Orthorhombic La2Ni3PdAs4 from first principles

This crystal was built from LaNi2As2 (I4/mmm) by replacing 25% of the Ni by Pd in an ordered pattern.

How was it computed?
Structure relaxed by r2SCAN in our DFT code. Relaxed separately: the hybrid HISS+SOC (our DFT code), PBEsol (our DFT code) and the machine-learned potential PET-OMat-S.

Computing times, on virtual CPUs of a shared AMD EPYC server
Method | k-points | One run
r2SCAN (our DFT code) | 7×7×6 | 2.7 min on 1 CPU
PBEsol (our DFT code) | 7×7×6 | 1.7 min on 1 CPU
MS-PBEl (VASP) | 7×7×6 | not given
HISS+SOC (our DFT code) | 7×7×6 | 11 min on 16 CPUs
PET-OMat-S | n/a | under 1 s on 1 CPU
PBEsol+DMFT (w2dynamics) | 6×6×6 | not given
One run is the wall time to compute the 10-atom cell from scratch, at fixed geometry with those k-points, plus any analysis of its bands, orbitals and charges, which differs between methods. DMFT's k-points and times are for primitive cells, which can have fewer atoms, and one run covers its bands and all the iterations of its loop.

The properties listed below are for a state with no moment on Ni. HISS+SOC tends to make a metal's bands too wide and its moments too large, so a GGA is often nearer to measurement. HISS is a doubly range-separated hybrid on PBE, with exact exchange only at middle range. The density of states is a broadened average over interpolated bands, and can be 20% or more from the value at the Fermi level itself.

Where are the atoms?
The crystal is orthorhombic (C222). Its primitive cell in extended XYZ format, in Å:
10
Lattice="2.0961 -2.0961 -5.0746 -2.0961 2.0961 -5.0746 4.197 4.197 0" pbc="T T T"
Pd 4.196 2.1 -2.537
Ni 0.001 2.097 -2.537
Ni 2.1 4.196 -2.537
Ni 2.097 0.001 -2.537
As 2.006 2.092 -1.346
As 0.092 0.006 -6.421
As 0.006 0.092 -3.729
As 2.092 2.006 -8.803
La 4.192 4.192 0
La 2.103 2.103 -5.075

What does the calculation predict?
Formation energy (eV/atom): r2SCAN gives −0.908, PBEsol gives −0.879, PET-OMat-S gives −0.836
Volume per atom (Å³): r2SCAN gives 17.86, HISS+SOC gives 17.36, PBEsol gives 17.32, PET-OMat-S gives 18.06
Density of states within 0.4 eV of E_F (states/eV per atom): r2SCAN gives 0.47, HISS+SOC gives 0.26, PBEsol gives 0.48

It has no band gap in r2SCAN. It has none in HISS+SOC either. Dynamical mean-field theory (PBEsol+DMFT in w2dynamics; U = 8.5 eV and J = 0.93 eV on Ni d; U = 5.1 eV and J = 0.7 eV on Pd d; a static U of 2 eV on As p; no 4f states) describes the paramagnet at 600 K. Such results depend on U and J, and some true Mott insulators stay metals. The paramagnet is a Fermi liquid. It has a mass enhancement of 1.2 and no large unscreened d moment.

What is known of its stability?
At 0 K, r2SCAN finds it unstable, with imaginary vibration at the zone centre (down to 28i cm⁻¹).